Relaxed structures: TaSiC2

Films of TaSiC2 with (11-20) faces were cut to different thicknesses. Each has the bulk's composition, and bare surfaces. Indices refer to the conventional cell of the ordered crystal (R3m). The in-plane lattice was held at the bulk's, and all atoms relaxed.

The (11-20) surface of TaSiC2 (R3m), 4.8 Å film, relaxed in PBEsol (GPAW):
12
Lattice="5.8222 -0.0001 0 -1.7491 5.2434 0 0 0 16.1912" pbc="T T F"
C 4.83 2.617 6.41
C 2.871 0.048 6.575
Ta -0.744 4.601 6.637
Si 3.25 1.804 6.833
C 5.525 0.053 8.096
Ta 0.067 2.092 8.096
C 2.123 2.675 8.096
Si 1.989 4.566 8.096
Si 3.25 1.804 9.359
C 2.871 0.048 9.616
Ta -0.744 4.601 9.555
C 4.83 2.617 9.781

The (11-20) surface of TaSiC2 (R3m), 6.4 Å film, relaxed in PBEsol (GPAW):
16
Lattice="5.8222 -0.0001 0 -1.7491 5.2434 0 0 0 17.7868" pbc="T T F"
C 4.868 2.533 6.456
Ta -0.75 4.522 6.602
C 2.825 0.099 6.67
Si 3.252 1.845 6.846
C 5.58 0.017 8.031
C 2.154 2.693 8.077
Si 2.029 4.58 8.067
Ta 0.121 2.063 8.152
Ta -0.754 4.684 9.635
C 3.028 0.071 9.71
Si 2.904 1.958 9.719
C 4.706 2.639 9.755
Si 2.377 4.467 10.941
C 1.95 2.721 11.117
Ta 0.124 1.901 11.185
C 3.993 5.154 11.331

The (11-20) surface of TaSiC2 (R3m), 8.0 Å film, relaxed in PBEsol (GPAW):
20
Lattice="5.8222 -0.0001 0 -1.7491 5.2434 0 0 0 19.3824" pbc="T T F"
C 4.834 2.552 6.419
Ta -0.754 4.546 6.577
C 2.836 0.064 6.674
Si 3.236 1.822 6.864
C 5.618 0.015 8.051
Ta 0.106 2.056 8.065
C 2.157 2.686 8.12
Si 2.052 4.577 8.097
C 3.032 0.026 9.691
Si 2.97 1.949 9.691
C 4.779 2.609 9.691
Ta -0.756 4.656 9.691
C 5.618 0.015 11.331
Ta 0.106 2.056 11.317
C 2.157 2.686 11.262
Si 2.052 4.577 11.286
Si 3.236 1.822 12.519
C 2.836 0.064 12.708
Ta -0.754 4.546 12.805
C 4.834 2.552 12.963

The (11-20) surface of TaSiC2 (R3m), 9.6 Å film, relaxed in PBEsol (GPAW):
24
Lattice="5.8222 -0.0001 0 -1.7491 5.2434 0 0 0 20.978" pbc="T T F"
C 4.822 2.558 6.397
Ta -0.765 4.552 6.561
C 2.822 0.062 6.714
Si 3.251 1.816 6.903
C 5.582 0.023 8.021
Ta 0.104 2.056 8.049
Si 2.041 4.565 8.127
C 2.16 2.68 8.151
Ta -0.752 4.633 9.596
C 3.027 0.04 9.732
Si 2.995 1.958 9.718
C 4.83 2.586 9.716
C 2.152 2.662 11.246
Si 2.12 4.58 11.26
C 3.955 5.208 11.262
Ta 0.122 2.012 11.382
C 3.034 0.058 12.827
Si 2.916 1.943 12.851
Ta -0.771 4.677 12.929
C 4.708 2.644 12.957
Si 2.377 4.437 14.075
C 1.948 2.684 14.264
Ta 0.109 1.93 14.417
C 3.948 5.179 14.581
